Relaxed structures: Ti3Ir2Pd

In Ti3Ir2Pd, every Ir atom was replaced by Cu or Rh. Each began in the structure of Ti3Ir2Pd, and the atoms and the lattice relaxed within its symmetry.

Ti3Cu2Pd (P4/mmm), relaxed in PBEsol:
{"group": "P4/mmm", "cell": {"a": 2.757, "c": 11.189}, "sites": [["Cu", "2h", 0.5, 0.5, 0.1632], ["Pd", "1d", 0.5, 0.5, 0.5], ["Ti", "1a", 0, 0, 0], ["Ti", "2g", 0, 0, 0.3267]]}

Ti3Rh2Pd (P4/mmm), spin-polarized, relaxed in r2SCAN:
{"group": "P4/mmm", "cell": {"a": 2.935, "c": 10.501}, "sites": [["Pd", "1d", 0.5, 0.5, 0.5], ["Rh", "2h", 0.5, 0.5, 0.1537], ["Ti", "1a", 0, 0, 0], ["Ti", "2g", 0, 0, 0.3228]]}

Ti3Rh2Pd (P4/mmm), spin-polarized, relaxed in PBEsol:
{"group": "P4/mmm", "cell": {"a": 2.89, "c": 10.543}, "sites": [["Pd", "1d", 0.5, 0.5, 0.5], ["Rh", "2h", 0.5, 0.5, 0.1585], ["Ti", "1a", 0, 0, 0], ["Ti", "2g", 0, 0, 0.323]]}

Ti3Cu2Pd (P4/mmm), held on the lattice of Ti3Ir2Pd, relaxed in r2SCAN:
{"group": "P4/mmm", "cell": {"a": 2.899, "c": 10.767}, "sites": [["Cu", "2h", 0.5, 0.5, 0.1598], ["Pd", "1d", 0.5, 0.5, 0.5], ["Ti", "1a", 0, 0, 0], ["Ti", "2g", 0, 0, 0.324]]}

Ti3Cu2Pd (P4/mmm), held on the lattice of Ti3Ir2Pd, relaxed in PBEsol:
{"group": "P4/mmm", "cell": {"a": 2.877, "c": 10.725}, "sites": [["Cu", "2h", 0.5, 0.5, 0.1602], ["Pd", "1d", 0.5, 0.5, 0.5], ["Ti", "1a", 0, 0, 0], ["Ti", "2g", 0, 0, 0.3246]]}
